Relaxed structures: GeBi2S2Te2

Hydrostatic pressure was applied to GeBi2S2Te2. The atoms and the lattice relaxed at each pressure.

GeBi2S2Te2 (Pmm2), unstable to distortion according to a learned potential, relaxed in r2SCAN (our DFT code):
{"group": "Pmm2", "cell": {"a": 5.859, "b": 6.068, "c": 12.249}, "sites": [["Bi", "1a", 0, 0, 0.4716], ["Bi", "1b", 0, 0.5, 0.237], ["Bi", "1c", 0.5, 0, 0.7644], ["Bi", "1d", 0.5, 0.5, 0.9794], ["Ge", "1a", 0, 0, 0.9661], ["Ge", "1d", 0.5, 0.5, 0.457], ["S", "1a", 0, 0, 0.7815], ["S", "1b", 0, 0.5, 0.0167], ["S", "1d", 0.5, 0.5, 0.2706], ["S", "1d", 0.5, 0.5, 0.7753], ["Te", "1a", 0, 0, 0.2386], ["Te", "1b", 0, 0.5, 0.5068], ["Te", "1c", 0.5, 0, 0.0196], ["Te", "1c", 0.5, 0, 0.5155]]}

GeBi2S2Te2 (Pmm2), unstable to distortion according to a learned potential, relaxed in PBEsol (our DFT code):
{"group": "Pmm2", "cell": {"a": 5.801, "b": 5.986, "c": 11.894}, "sites": [["Bi", "1a", 0, 0, 0.4754], ["Bi", "1b", 0, 0.5, 0.2405], ["Bi", "1c", 0.5, 0, 0.7642], ["Bi", "1d", 0.5, 0.5, 0.9796], ["Ge", "1a", 0, 0, 0.9682], ["Ge", "1d", 0.5, 0.5, 0.461], ["S", "1a", 0, 0, 0.7763], ["S", "1b", 0, 0.5, 0.0133], ["S", "1d", 0.5, 0.5, 0.2673], ["S", "1d", 0.5, 0.5, 0.768], ["Te", "1a", 0, 0, 0.2345], ["Te", "1b", 0, 0.5, 0.5151], ["Te", "1c", 0.5, 0, 0.026], ["Te", "1c", 0.5, 0, 0.5106]]}

GeBi2S2Te2 (Pmm2), unstable to distortion according to a learned potential, relaxed in r2SCAN+SOC (our DFT code):
{"group": "Pmm2", "cell": {"a": 5.841, "b": 6.087, "c": 12.375}, "sites": [["Bi", "1a", 0, 0, 0.4652], ["Bi", "1b", 0, 0.5, 0.235], ["Bi", "1c", 0.5, 0, 0.7655], ["Bi", "1d", 0.5, 0.5, 0.9791], ["Ge", "1a", 0, 0, 0.967], ["Ge", "1d", 0.5, 0.5, 0.4573], ["S", "1a", 0, 0, 0.7859], ["S", "1b", 0, 0.5, 0.017], ["S", "1d", 0.5, 0.5, 0.2741], ["S", "1d", 0.5, 0.5, 0.7763], ["Te", "1a", 0, 0, 0.2336], ["Te", "1b", 0, 0.5, 0.5067], ["Te", "1c", 0.5, 0, 0.0194], ["Te", "1c", 0.5, 0, 0.5179]]}

GeBi2S2Te2 (Pmm2), unstable to distortion according to a learned potential, relaxed in HSE06 (our DFT code):
{"group": "Pmm2", "cell": {"a": 5.823, "b": 6.041, "c": 12.352}, "sites": [["Bi", "1a", 0, 0, 0.4689], ["Bi", "1b", 0, 0.5, 0.2345], ["Bi", "1c", 0.5, 0, 0.7651], ["Bi", "1d", 0.5, 0.5, 0.9812], ["Ge", "1a", 0, 0, 0.9689], ["Ge", "1d", 0.5, 0.5, 0.4545], ["S", "1a", 0, 0, 0.7851], ["S", "1b", 0, 0.5, 0.0167], ["S", "1d", 0.5, 0.5, 0.2686], ["S", "1d", 0.5, 0.5, 0.7795], ["Te", "1a", 0, 0, 0.2384], ["Te", "1b", 0, 0.5, 0.5013], ["Te", "1c", 0.5, 0, 0.0192], ["Te", "1c", 0.5, 0, 0.518]]}

GeBi2S2Te2 (Pmm2), unstable to distortion according to a learned potential, relaxed in B3LYP (our DFT code):
{"group": "Pmm2", "cell": {"a": 5.919, "b": 6.189, "c": 13.007}, "sites": [["Bi", "1a", 0, 0, 0.4649], ["Bi", "1b", 0, 0.5, 0.2297], ["Bi", "1c", 0.5, 0, 0.7654], ["Bi", "1d", 0.5, 0.5, 0.9802], ["Ge", "1a", 0, 0, 0.9662], ["Ge", "1d", 0.5, 0.5, 0.4465], ["S", "1a", 0, 0, 0.7911], ["S", "1b", 0, 0.5, 0.0227], ["S", "1d", 0.5, 0.5, 0.2697], ["S", "1d", 0.5, 0.5, 0.7877], ["Te", "1a", 0, 0, 0.2442], ["Te", "1b", 0, 0.5, 0.4911], ["Te", "1c", 0.5, 0, 0.012], ["Te", "1c", 0.5, 0, 0.5286]]}

GeBi2S2Te2 (Pmm2), unstable to distortion according to a learned potential, relaxed in optB88-vdW (CP2K):
{"group": "Pmm2", "cell": {"a": 5.983, "b": 6.165, "c": 12.165}, "sites": [["Bi", "1a", 0, 0, 0.4801], ["Bi", "1b", 0, 0.5, 0.2368], ["Bi", "1c", 0.5, 0, 0.7599], ["Bi", "1d", 0.5, 0.5, 0.9765], ["Ge", "1a", 0, 0, 0.9635], ["Ge", "1d", 0.5, 0.5, 0.4584], ["S", "1a", 0, 0, 0.7749], ["S", "1b", 0, 0.5, 0.0136], ["S", "1d", 0.5, 0.5, 0.2685], ["S", "1d", 0.5, 0.5, 0.7675], ["Te", "1a", 0, 0, 0.2422], ["Te", "1b", 0, 0.5, 0.5211], ["Te", "1c", 0.5, 0, 0.0272], ["Te", "1c", 0.5, 0, 0.5099]]}

GeBi2S2Te2 (Pmm2), at 0.5 GPa, relaxed in r2SCAN (our DFT code):
{"group": "Pmm2", "cell": {"a": 5.849, "b": 6.043, "c": 12.082}, "sites": [["Bi", "1a", 0, 0, 0.4757], ["Bi", "1b", 0, 0.5, 0.2379], ["Bi", "1c", 0.5, 0, 0.7628], ["Bi", "1d", 0.5, 0.5, 0.9789], ["Ge", "1a", 0, 0, 0.966], ["Ge", "1d", 0.5, 0.5, 0.4588], ["S", "1a", 0, 0, 0.7786], ["S", "1b", 0, 0.5, 0.0148], ["S", "1d", 0.5, 0.5, 0.2698], ["S", "1d", 0.5, 0.5, 0.7719], ["Te", "1a", 0, 0, 0.2396], ["Te", "1b", 0, 0.5, 0.5114], ["Te", "1c", 0.5, 0, 0.0217], ["Te", "1c", 0.5, 0, 0.5121]]}

GeBi2S2Te2 (Pmm2), at 0.5 GPa, relaxed in PBEsol (our DFT code):
{"group": "Pmm2", "cell": {"a": 5.795, "b": 5.966, "c": 11.692}, "sites": [["Bi", "1a", 0, 0, 0.4839], ["Bi", "1b", 0, 0.5, 0.2416], ["Bi", "1c", 0.5, 0, 0.7613], ["Bi", "1d", 0.5, 0.5, 0.9787], ["Ge", "1a", 0, 0, 0.9685], ["Ge", "1d", 0.5, 0.5, 0.4628], ["S", "1a", 0, 0, 0.7726], ["S", "1b", 0, 0.5, 0.0106], ["S", "1d", 0.5, 0.5, 0.2657], ["S", "1d", 0.5, 0.5, 0.7631], ["Te", "1a", 0, 0, 0.2384], ["Te", "1b", 0, 0.5, 0.5205], ["Te", "1c", 0.5, 0, 0.0281], ["Te", "1c", 0.5, 0, 0.5042]]}

GeBi2S2Te2 (Pmm2), at 0.5 GPa, relaxed in r2SCAN+SOC (our DFT code):
{"group": "Pmm2", "cell": {"a": 5.842, "b": 6.057, "c": 12.16}, "sites": [["Bi", "1a", 0, 0, 0.4712], ["Bi", "1b", 0, 0.5, 0.2368], ["Bi", "1c", 0.5, 0, 0.763], ["Bi", "1d", 0.5, 0.5, 0.9783], ["Ge", "1a", 0, 0, 0.9667], ["Ge", "1d", 0.5, 0.5, 0.4594], ["S", "1a", 0, 0, 0.782], ["S", "1b", 0, 0.5, 0.0147], ["S", "1d", 0.5, 0.5, 0.2727], ["S", "1d", 0.5, 0.5, 0.772], ["Te", "1a", 0, 0, 0.2358], ["Te", "1b", 0, 0.5, 0.5122], ["Te", "1c", 0.5, 0, 0.0219], ["Te", "1c", 0.5, 0, 0.5133]]}

GeBi2S2Te2 (Pmm2), at 0.5 GPa, relaxed in HSE06 (our DFT code):
{"group": "Pmm2", "cell": {"a": 5.821, "b": 6.018, "c": 12.109}, "sites": [["Bi", "1a", 0, 0, 0.4756], ["Bi", "1b", 0, 0.5, 0.2362], ["Bi", "1c", 0.5, 0, 0.7624], ["Bi", "1d", 0.5, 0.5, 0.9806], ["Ge", "1a", 0, 0, 0.9682], ["Ge", "1d", 0.5, 0.5, 0.4577], ["S", "1a", 0, 0, 0.7803], ["S", "1b", 0, 0.5, 0.0143], ["S", "1d", 0.5, 0.5, 0.268], ["S", "1d", 0.5, 0.5, 0.7746], ["Te", "1a", 0, 0, 0.2405], ["Te", "1b", 0, 0.5, 0.5082], ["Te", "1c", 0.5, 0, 0.0217], ["Te", "1c", 0.5, 0, 0.5121]]}

GeBi2S2Te2 (Pmm2), at 0.5 GPa, relaxed in B3LYP (our DFT code):
{"group": "Pmm2", "cell": {"a": 5.912, "b": 6.156, "c": 12.776}, "sites": [["Bi", "1a", 0, 0, 0.4678], ["Bi", "1b", 0, 0.5, 0.2313], ["Bi", "1c", 0.5, 0, 0.764], ["Bi", "1d", 0.5, 0.5, 0.9802], ["Ge", "1a", 0, 0, 0.9659], ["Ge", "1d", 0.5, 0.5, 0.4497], ["S", "1a", 0, 0, 0.7874], ["S", "1b", 0, 0.5, 0.0205], ["S", "1d", 0.5, 0.5, 0.2694], ["S", "1d", 0.5, 0.5, 0.7841], ["Te", "1a", 0, 0, 0.2435], ["Te", "1b", 0, 0.5, 0.4969], ["Te", "1c", 0.5, 0, 0.0147], ["Te", "1c", 0.5, 0, 0.5246]]}

GeBi2S2Te2 (Pmm2), at 0.5 GPa, relaxed in optB88-vdW (CP2K):
{"group": "Pmm2", "cell": {"a": 5.966, "b": 6.137, "c": 12.022}, "sites": [["Bi", "1a", 0, 0, 0.484], ["Bi", "1b", 0, 0.5, 0.2378], ["Bi", "1c", 0.5, 0, 0.7583], ["Bi", "1d", 0.5, 0.5, 0.9762], ["Ge", "1a", 0, 0, 0.964], ["Ge", "1d", 0.5, 0.5, 0.4598], ["S", "1a", 0, 0, 0.7728], ["S", "1b", 0, 0.5, 0.0118], ["S", "1d", 0.5, 0.5, 0.2675], ["S", "1d", 0.5, 0.5, 0.7645], ["Te", "1a", 0, 0, 0.2433], ["Te", "1b", 0, 0.5, 0.5246], ["Te", "1c", 0.5, 0, 0.0293], ["Te", "1c", 0.5, 0, 0.5061]]}

GeBi2S2Te2 (Pmm2), at 1 GPa, relaxed in r2SCAN (our DFT code):
{"group": "Pmm2", "cell": {"a": 5.838, "b": 6.021, "c": 11.942}, "sites": [["Bi", "1a", 0, 0, 0.4795], ["Bi", "1b", 0, 0.5, 0.2386], ["Bi", "1c", 0.5, 0, 0.7614], ["Bi", "1d", 0.5, 0.5, 0.9786], ["Ge", "1a", 0, 0, 0.9661], ["Ge", "1d", 0.5, 0.5, 0.4602], ["S", "1a", 0, 0, 0.7763], ["S", "1b", 0, 0.5, 0.013], ["S", "1d", 0.5, 0.5, 0.2689], ["S", "1d", 0.5, 0.5, 0.769], ["Te", "1a", 0, 0, 0.2407], ["Te", "1b", 0, 0.5, 0.5151], ["Te", "1c", 0.5, 0, 0.0237], ["Te", "1c", 0.5, 0, 0.5088]]}

GeBi2S2Te2 (Pmm2), at 1 GPa, relaxed in PBEsol (our DFT code):
{"group": "Pmm2", "cell": {"a": 5.784, "b": 5.947, "c": 11.548}, "sites": [["Bi", "1a", 0, 0, 0.4908], ["Bi", "1b", 0, 0.5, 0.2424], ["Bi", "1c", 0.5, 0, 0.7589], ["Bi", "1d", 0.5, 0.5, 0.9778], ["Ge", "1a", 0, 0, 0.9695], ["Ge", "1d", 0.5, 0.5, 0.4639], ["S", "1a", 0, 0, 0.7706], ["S", "1b", 0, 0.5, 0.0084], ["S", "1d", 0.5, 0.5, 0.2641], ["S", "1d", 0.5, 0.5, 0.7593], ["Te", "1a", 0, 0, 0.2416], ["Te", "1b", 0, 0.5, 0.5241], ["Te", "1c", 0.5, 0, 0.0299], ["Te", "1c", 0.5, 0, 0.4987]]}

GeBi2S2Te2 (Pmm2), at 1 GPa, relaxed in r2SCAN+SOC (our DFT code):
{"group": "Pmm2", "cell": {"a": 5.839, "b": 6.032, "c": 11.974}, "sites": [["Bi", "1a", 0, 0, 0.4776], ["Bi", "1b", 0, 0.5, 0.238], ["Bi", "1c", 0.5, 0, 0.7608], ["Bi", "1d", 0.5, 0.5, 0.9778], ["Ge", "1a", 0, 0, 0.9667], ["Ge", "1d", 0.5, 0.5, 0.4608], ["S", "1a", 0, 0, 0.7789], ["S", "1b", 0, 0.5, 0.0125], ["S", "1d", 0.5, 0.5, 0.2711], ["S", "1d", 0.5, 0.5, 0.7681], ["Te", "1a", 0, 0, 0.2385], ["Te", "1b", 0, 0.5, 0.5167], ["Te", "1c", 0.5, 0, 0.0242], ["Te", "1c", 0.5, 0, 0.5084]]}

GeBi2S2Te2 (Pmm2), at 1 GPa, relaxed in HSE06 (our DFT code):
{"group": "Pmm2", "cell": {"a": 5.815, "b": 5.997, "c": 11.911}, "sites": [["Bi", "1a", 0, 0, 0.4819], ["Bi", "1b", 0, 0.5, 0.2376], ["Bi", "1c", 0.5, 0, 0.7599], ["Bi", "1d", 0.5, 0.5, 0.9799], ["Ge", "1a", 0, 0, 0.9681], ["Ge", "1d", 0.5, 0.5, 0.46], ["S", "1a", 0, 0, 0.7767], ["S", "1b", 0, 0.5, 0.012], ["S", "1d", 0.5, 0.5, 0.2671], ["S", "1d", 0.5, 0.5, 0.7702], ["Te", "1a", 0, 0, 0.2426], ["Te", "1b", 0, 0.5, 0.5137], ["Te", "1c", 0.5, 0, 0.0238], ["Te", "1c", 0.5, 0, 0.5065]]}

GeBi2S2Te2 (Pmm2), at 1 GPa, relaxed in B3LYP (our DFT code):
{"group": "Pmm2", "cell": {"a": 5.906, "b": 6.128, "c": 12.557}, "sites": [["Bi", "1a", 0, 0, 0.472], ["Bi", "1b", 0, 0.5, 0.2326], ["Bi", "1c", 0.5, 0, 0.7622], ["Bi", "1d", 0.5, 0.5, 0.98], ["Ge", "1a", 0, 0, 0.9656], ["Ge", "1d", 0.5, 0.5, 0.4526], ["S", "1a", 0, 0, 0.7838], ["S", "1b", 0, 0.5, 0.0183], ["S", "1d", 0.5, 0.5, 0.2689], ["S", "1d", 0.5, 0.5, 0.7802], ["Te", "1a", 0, 0, 0.244], ["Te", "1b", 0, 0.5, 0.5025], ["Te", "1c", 0.5, 0, 0.017], ["Te", "1c", 0.5, 0, 0.5202]]}

GeBi2S2Te2 (Pmm2), at 1 GPa, relaxed in optB88-vdW (CP2K):
{"group": "Pmm2", "cell": {"a": 5.95, "b": 6.113, "c": 11.903}, "sites": [["Bi", "1a", 0, 0, 0.487], ["Bi", "1b", 0, 0.5, 0.2386], ["Bi", "1c", 0.5, 0, 0.7572], ["Bi", "1d", 0.5, 0.5, 0.976], ["Ge", "1a", 0, 0, 0.9646], ["Ge", "1d", 0.5, 0.5, 0.4609], ["S", "1a", 0, 0, 0.7714], ["S", "1b", 0, 0.5, 0.0103], ["S", "1d", 0.5, 0.5, 0.2665], ["S", "1d", 0.5, 0.5, 0.7621], ["Te", "1a", 0, 0, 0.244], ["Te", "1b", 0, 0.5, 0.5276], ["Te", "1c", 0.5, 0, 0.031], ["Te", "1c", 0.5, 0, 0.5027]]}

GeBi2S2Te2 (Pmm2), at 2 GPa, relaxed in r2SCAN (our DFT code):
{"group": "Pmm2", "cell": {"a": 5.812, "b": 5.982, "c": 11.703}, "sites": [["Bi", "1a", 0, 0, 0.487], ["Bi", "1b", 0, 0.5, 0.2399], ["Bi", "1c", 0.5, 0, 0.7588], ["Bi", "1d", 0.5, 0.5, 0.978], ["Ge", "1a", 0, 0, 0.9676], ["Ge", "1d", 0.5, 0.5, 0.4623], ["S", "1a", 0, 0, 0.7735], ["S", "1b", 0, 0.5, 0.0097], ["S", "1d", 0.5, 0.5, 0.2669], ["S", "1d", 0.5, 0.5, 0.7637], ["Te", "1a", 0, 0, 0.2431], ["Te", "1b", 0, 0.5, 0.521], ["Te", "1c", 0.5, 0, 0.0266], ["Te", "1c", 0.5, 0, 0.502]]}

GeBi2S2Te2 (Pmm2), at 2 GPa, relaxed in PBEsol (our DFT code):
{"group": "Pmm2", "cell": {"a": 5.752, "b": 5.913, "c": 11.359}, "sites": [["Bi", "1a", 0, 0, 0.5003], ["Bi", "1b", 0, 0.5, 0.2432], ["Bi", "1c", 0.5, 0, 0.7558], ["Bi", "1d", 0.5, 0.5, 0.9766], ["Ge", "1a", 0, 0, 0.9723], ["Ge", "1d", 0.5, 0.5, 0.4652], ["S", "1a", 0, 0, 0.7692], ["S", "1b", 0, 0.5, 0.0052], ["S", "1d", 0.5, 0.5, 0.2617], ["S", "1d", 0.5, 0.5, 0.754], ["Te", "1a", 0, 0, 0.2457], ["Te", "1b", 0, 0.5, 0.5282], ["Te", "1c", 0.5, 0, 0.0324], ["Te", "1c", 0.5, 0, 0.4901]]}

GeBi2S2Te2 (Pmm2), at 2 GPa, relaxed in r2SCAN+SOC (our DFT code):
{"group": "Pmm2", "cell": {"a": 5.815, "b": 5.995, "c": 11.697}, "sites": [["Bi", "1a", 0, 0, 0.4892], ["Bi", "1b", 0, 0.5, 0.2394], ["Bi", "1c", 0.5, 0, 0.757], ["Bi", "1d", 0.5, 0.5, 0.9768], ["Ge", "1a", 0, 0, 0.9685], ["Ge", "1d", 0.5, 0.5, 0.4622], ["S", "1a", 0, 0, 0.7757], ["S", "1b", 0, 0.5, 0.0088], ["S", "1d", 0.5, 0.5, 0.2679], ["S", "1d", 0.5, 0.5, 0.7619], ["Te", "1a", 0, 0, 0.2436], ["Te", "1b", 0, 0.5, 0.5226], ["Te", "1c", 0.5, 0, 0.0274], ["Te", "1c", 0.5, 0, 0.4991]]}

GeBi2S2Te2 (Pmm2), at 2 GPa, relaxed in HSE06 (our DFT code):
{"group": "Pmm2", "cell": {"a": 5.79, "b": 5.957, "c": 11.637}, "sites": [["Bi", "1a", 0, 0, 0.4913], ["Bi", "1b", 0, 0.5, 0.2394], ["Bi", "1c", 0.5, 0, 0.7566], ["Bi", "1d", 0.5, 0.5, 0.9788], ["Ge", "1a", 0, 0, 0.9698], ["Ge", "1d", 0.5, 0.5, 0.4629], ["S", "1a", 0, 0, 0.7729], ["S", "1b", 0, 0.5, 0.0084], ["S", "1d", 0.5, 0.5, 0.2652], ["S", "1d", 0.5, 0.5, 0.7637], ["Te", "1a", 0, 0, 0.2454], ["Te", "1b", 0, 0.5, 0.5208], ["Te", "1c", 0.5, 0, 0.0271], ["Te", "1c", 0.5, 0, 0.4977]]}

GeBi2S2Te2 (Pmm2), at 2 GPa, relaxed in B3LYP (our DFT code):
{"group": "Pmm2", "cell": {"a": 5.889, "b": 6.081, "c": 12.196}, "sites": [["Bi", "1a", 0, 0, 0.48], ["Bi", "1b", 0, 0.5, 0.2348], ["Bi", "1c", 0.5, 0, 0.7592], ["Bi", "1d", 0.5, 0.5, 0.9795], ["Ge", "1a", 0, 0, 0.9656], ["Ge", "1d", 0.5, 0.5, 0.4571], ["S", "1a", 0, 0, 0.778], ["S", "1b", 0, 0.5, 0.0143], ["S", "1d", 0.5, 0.5, 0.2678], ["S", "1d", 0.5, 0.5, 0.7735], ["Te", "1a", 0, 0, 0.2454], ["Te", "1b", 0, 0.5, 0.5117], ["Te", "1c", 0.5, 0, 0.0212], ["Te", "1c", 0.5, 0, 0.5118]]}

GeBi2S2Te2 (Pmm2), at 2 GPa, relaxed in optB88-vdW (CP2K):
{"group": "Pmm2", "cell": {"a": 5.914, "b": 6.068, "c": 11.717}, "sites": [["Bi", "1a", 0, 0, 0.4923], ["Bi", "1b", 0, 0.5, 0.24], ["Bi", "1c", 0.5, 0, 0.7552], ["Bi", "1d", 0.5, 0.5, 0.9756], ["Ge", "1a", 0, 0, 0.966], ["Ge", "1d", 0.5, 0.5, 0.4625], ["S", "1a", 0, 0, 0.7696], ["S", "1b", 0, 0.5, 0.0078], ["S", "1d", 0.5, 0.5, 0.2648], ["S", "1d", 0.5, 0.5, 0.758], ["Te", "1a", 0, 0, 0.2453], ["Te", "1b", 0, 0.5, 0.5321], ["Te", "1c", 0.5, 0, 0.0339], ["Te", "1c", 0.5, 0, 0.4968]]}
